Computed properties of RbInSnBr6 (P312)

RbInSnBr6 was modelled from RbScSnBr6 (P312) by replacing Sc by In.

How was it computed?
Structure relaxed by r2SCAN in our DFT code. Also run on that structure: the hybrid HSE06 (our DFT code). Relaxed separately: PBEsol (our DFT code) and the machine-learned potential MACE-MPA-0.

Computing times, on virtual CPUs of a shared Intel Xeon server
Method | k-points | One run
r2SCAN (our DFT code) | 4×4×4 | 2.2 min on 1 CPU
PBEsol (our DFT code) | 4×4×4 | 93 s on 1 CPU
r2SCAN+SOC (our DFT code) | 4×4×4 | 2.6 min on 2 CPUs
TASK (VASP) | 4×4×4 | not given
HSE06 (our DFT code) | 2×2×2 | 95 s on 1 CPU
HSE03 (VASP) | 2×2×2 | not given
MACE-MPA-0 | n/a | under 1 s on 1 CPU
One run is the wall time to compute the 9-atom cell from scratch, at fixed geometry with those k-points, plus any analysis of its bands, orbitals and charges, which differs between methods.

The formation energy's elemental references include the Br2 molecule.

Where are the atoms?
The crystal is trigonal (P312). Its primitive cell in POSCAR format:
RbInSnBr6
1.0
7.427 0 0
-3.7135 6.432 0
0 0 7.3865
In Br Rb Sn
1 6 1 1
Direct
0.3333 0.6667 0.5
0.0296 0.3825 0.2851
0.6175 0.6471 0.2851
0.3529 0.9704 0.2851
0.6175 0.9704 0.7149
0.3529 0.3825 0.7149
0.0296 0.6471 0.7149
0 0 0
0.6667 0.3333 0.5

Rb has 6 Br at 3.45 Å; In has 6 Br at 2.70 Å; Sn has 6 Br at 2.99 Å.

What is known of its stability?
At 0 K, r2SCAN finds a vibration that is very soft or unstable.

What does the calculation predict?
Band gap (eV): r2SCAN gives 2.34, HSE06 gives 2.88, PBEsol gives 1.92
Formation energy (eV/atom): r2SCAN gives −1.294, PBEsol gives −1.162, MACE-MPA-0 gives −1.213
Volume per atom (Å³): r2SCAN gives 39.21, PBEsol gives 38.34, MACE-MPA-0 gives 41.81
Bulk modulus (GPa): PBEsol gives 11, MACE-MPA-0 gives 10
Harmonic-mean electron mass (m_e): r2SCAN gives 0.927, PBEsol gives 0.864
Long-wavelength refractive index: r2SCAN gives 1.82, PBEsol gives 1.89

In r2SCAN the gap is indirect; the valence edge is mainly Br p and Sn s; the conduction edge is mainly In s and Br p.